Relaxed structures: CdSe

Shear strain was applied to CdSe between [11-20] and [0001]. The strain is the decrease of the right angle between them, in hundredths of a radian. Only the atoms relaxed in the strained cells.

CdSe (P63mc), relaxed in HSE06 (our DFT code):
{"group": "P6_3mc", "cell": {"a": 4.348, "c": 7.088}, "sites": [["Cd", "2b", "1/3", "2/3", 0.0004], ["Se", "2b", "1/3", "2/3", 0.3764]]}

CdSe (P63mc), relaxed in GAM (VASP):
{"group": "P6_3mc", "cell": {"a": 4.465, "c": 7.307}, "sites": [["Cd", "2b", "1/3", "2/3", 0.0008], ["Se", "2b", "1/3", "2/3", 0.376]]}

CdSe (P63mc), relaxed in TPSS (VASP):
{"group": "P6_3mc", "cell": {"a": 4.389, "c": 7.132}, "sites": [["Cd", "2b", "1/3", "2/3", 0.9999], ["Se", "2b", "1/3", "2/3", 0.3769]]}

CdSe (P63mc), +2.25% shear strain between [11-20] and [0001], relaxed in HSE06 (our DFT code):
{"group": "Cc", "cell": {"a": 4.348, "b": 7.53, "c": 7.088, "beta": 91.29}, "sites": [["Cd", "4a", 0.4981, 0.1667, 0.4996], ["Se", "4a", 0.0019, 0.3334, 0.6236]]}

CdSe (P63mc), +2.25% shear strain between [11-20] and [0001], relaxed in PBEsol (our DFT code):
{"group": "Cc", "cell": {"a": 4.302, "b": 7.451, "c": 7.022, "beta": 91.29}, "sites": [["Cd", "4a", 0.498, 0.1668, 0.4994], ["Se", "4a", 0.002, 0.3334, 0.6238]]}

CdSe (P63mc), +2.25% shear strain between [11-20] and [0001], relaxed in r2SCAN (our DFT code):
{"group": "Cc", "cell": {"a": 4.34, "b": 7.517, "c": 7.079, "beta": 91.29}, "sites": [["Cd", "4a", 0.498, 0.1668, 0.4995], ["Se", "4a", 0.002, 0.3335, 0.6237]]}

CdSe (P63mc), +2.25% shear strain between [11-20] and [0001], relaxed in GAM (VASP):
{"group": "Cc", "cell": {"a": 4.465, "b": 7.733, "c": 7.305, "beta": 91.29}, "sites": [["Cd", "4a", 0.4983, 0.1667, 0.4992], ["Se", "4a", 0.0017, 0.3334, 0.624]]}

CdSe (P63mc), +2.25% shear strain between [11-20] and [0001], relaxed in TPSS (VASP):
{"group": "Cc", "cell": {"a": 4.39, "b": 7.603, "c": 7.133, "beta": 91.29}, "sites": [["Cd", "4a", 0.4981, 0.1668, 0.5001], ["Se", "4a", 0.0019, 0.3334, 0.6231]]}

CdSe (P63mc), +2.25% shear strain between [11-20] and [0001], relaxed in PBEsol+D3(BJ) (SIESTA):
{"group": "Cc", "cell": {"a": 4.253, "b": 7.366, "c": 6.91, "beta": 91.29}, "sites": [["Cd", "4a", 0.4978, 0.1666, 0.5001], ["Se", "4a", 0.0022, 0.3333, 0.6231]]}

CdSe (P63mc), +4.5% shear strain between [11-20] and [0001], relaxed in HSE06 (our DFT code):
{"group": "Cc", "cell": {"a": 4.349, "b": 7.53, "c": 7.09, "beta": 92.58}, "sites": [["Cd", "4a", 0.4962, 0.1669, 0.4995], ["Se", "4a", 0.0038, 0.3336, 0.6237]]}

CdSe (P63mc), +4.5% shear strain between [11-20] and [0001], relaxed in PBEsol (our DFT code):
{"group": "Cc", "cell": {"a": 4.303, "b": 7.451, "c": 7.023, "beta": 92.58}, "sites": [["Cd", "4a", 0.496, 0.1671, 0.4994], ["Se", "4a", 0.004, 0.3338, 0.6238]]}

CdSe (P63mc), +4.5% shear strain between [11-20] and [0001], relaxed in r2SCAN (our DFT code):
{"group": "Cc", "cell": {"a": 4.341, "b": 7.517, "c": 7.081, "beta": 92.58}, "sites": [["Cd", "4a", 0.496, 0.1671, 0.4995], ["Se", "4a", 0.004, 0.3338, 0.6237]]}

CdSe (P63mc), +4.5% shear strain between [11-20] and [0001], relaxed in GAM (VASP):
{"group": "Cc", "cell": {"a": 4.466, "b": 7.733, "c": 7.307, "beta": 92.58}, "sites": [["Cd", "4a", 0.4967, 0.1668, 0.4992], ["Se", "4a", 0.0033, 0.3336, 0.624]]}

CdSe (P63mc), +4.5% shear strain between [11-20] and [0001], relaxed in TPSS (VASP):
{"group": "Cc", "cell": {"a": 4.39, "b": 7.603, "c": 7.134, "beta": 92.58}, "sites": [["Cd", "4a", 0.4962, 0.167, 0.5], ["Se", "4a", 0.0038, 0.3337, 0.6232]]}

CdSe (P63mc), +4.5% shear strain between [11-20] and [0001], relaxed in PBEsol+D3(BJ) (SIESTA):
{"group": "Cc", "cell": {"a": 4.254, "b": 7.366, "c": 6.912, "beta": 92.58}, "sites": [["Cd", "4a", 0.4956, 0.167, 0.5001], ["Se", "4a", 0.0044, 0.3337, 0.6231]]}

CdSe (P63mc), +6.75% shear strain between [11-20] and [0001], relaxed in HSE06 (our DFT code):
{"group": "Cc", "cell": {"a": 4.35, "b": 7.53, "c": 7.092, "beta": 93.87}, "sites": [["Cd", "4a", 0.4942, 0.1672, 0.4994], ["Se", "4a", 0.0058, 0.334, 0.6238]]}

CdSe (P63mc), +6.75% shear strain between [11-20] and [0001], relaxed in PBEsol (our DFT code):
{"group": "Cc", "cell": {"a": 4.304, "b": 7.451, "c": 7.026, "beta": 93.87}, "sites": [["Cd", "4a", 0.494, 0.1676, 0.4993], ["Se", "4a", 0.006, 0.3343, 0.6239]]}

CdSe (P63mc), +6.75% shear strain between [11-20] and [0001], relaxed in r2SCAN (our DFT code):
{"group": "Cc", "cell": {"a": 4.343, "b": 7.517, "c": 7.083, "beta": 93.87}, "sites": [["Cd", "4a", 0.494, 0.1676, 0.4994], ["Se", "4a", 0.006, 0.3344, 0.6238]]}

CdSe (P63mc), +6.75% shear strain between [11-20] and [0001], relaxed in GAM (VASP):
{"group": "Cc", "cell": {"a": 4.467, "b": 7.733, "c": 7.309, "beta": 93.87}, "sites": [["Cd", "4a", 0.495, 0.167, 0.4991], ["Se", "4a", 0.005, 0.334, 0.6241]]}

CdSe (P63mc), +6.75% shear strain between [11-20] and [0001], relaxed in LDA (GPAW):
{"group": "Cc", "cell": {"a": 4.243, "b": 7.345, "c": 6.936, "beta": 93.87}, "sites": [["Cd", "4a", 0.4938, 0.1677, 0.4991], ["Se", "4a", 0.0062, 0.3344, 0.6241]]}

CdSe (P63mc), +6.75% shear strain between [11-20] and [0001], relaxed in TPSS (VASP):
{"group": "Cc", "cell": {"a": 4.392, "b": 7.603, "c": 7.136, "beta": 93.87}, "sites": [["Cd", "4a", 0.4942, 0.1673, 0.4999], ["Se", "4a", 0.0058, 0.3341, 0.6233]]}

CdSe (P63mc), +6.75% shear strain between [11-20] and [0001], relaxed in PBEsol+D3(BJ) (SIESTA):
{"group": "Cc", "cell": {"a": 4.255, "b": 7.366, "c": 6.914, "beta": 93.87}, "sites": [["Cd", "4a", 0.4934, 0.1678, 0.4999], ["Se", "4a", 0.0066, 0.3346, 0.6233]]}
